Crystal record: Ca4Bi3SbSe8F4 (I4mm)

Ca4Bi3SbSe8F4 was modelled from CaBiSe2F (P4/nmm) by replacing 25% of the Bi by Sb in an ordered pattern.

Method
Structure relaxed by r2SCAN+D3(BJ) in the program VASP. Also run on that structure: the hybrid HSE06+D3(BJ) (VASP). Relaxed separately: the machine-learned potential SevenNet-l3i5+D3(BJ).

Computing times, on virtual CPUs of a shared Intel Xeon server
Method | k-points | One run
r2SCAN+D3(BJ) (VASP) | 4×4×4 | 4.1 min on 16 CPUs
HSE06+D3(BJ) (VASP) | 2×2×2 | 8.3 min on 16 CPUs
SevenNet-l3i5+D3(BJ) | n/a | 1.2 s on 1 CPU
One run is the wall time to compute the 20-atom cell from scratch, at fixed geometry with those k-points, plus any analysis of its bands, orbitals and charges, which differs between methods.

Spin-orbit coupling is left out of the properties listed below, though the crystal holds Bi and Sb.

Structure
The crystal is tetragonal (I4mm). Its primitive cell in extended XYZ format, in Å:
20
Lattice="-4.018 4.018 0 -4.018 -4.018 0 4.018 0 14.3973" pbc="T T T"
F 4.006 0 14.377
F 0.012 0 14.377
F 2.009 -1.997 14.377
F 2.009 1.997 14.377
Ca -6.027 0 1.258
Ca -2.009 0 1.281
Ca 0 2.009 13.105
Ca 0 -2.009 13.105
Se -6.027 0 5.774
Se -2.009 0 5.789
Se 0 2.009 8.696
Se 0 -2.009 8.696
Se 2.009 0 11.759
Se -2.009 0 11.858
Se -4.018 -2.009 2.554
Se -4.018 2.009 2.554
Sb 2.009 0 9.224
Bi -2.009 0 9.227
Bi -4.018 -2.009 5.189
Bi -4.018 2.009 5.189

Properties
Property | Method and value
Band gap (eV) | r2SCAN+D3(BJ) gives 0.25, HSE06+D3(BJ) gives 0.53
Formation energy (eV/atom) | r2SCAN+D3(BJ) gives −1.916, SevenNet-l3i5+D3(BJ) gives −1.761
Volume per atom (Å³) | r2SCAN+D3(BJ) gives 23.24, SevenNet-l3i5+D3(BJ) gives 23.06
Bulk modulus (GPa) | SevenNet-l3i5+D3(BJ) gives 57

The r2SCAN+D3(BJ) gap is so narrow that the bands may be crossed or inverted.

Stability
At 0 K, SevenNet-l3i5+D3(BJ) finds no imaginary vibration in a supercell of 80 atoms.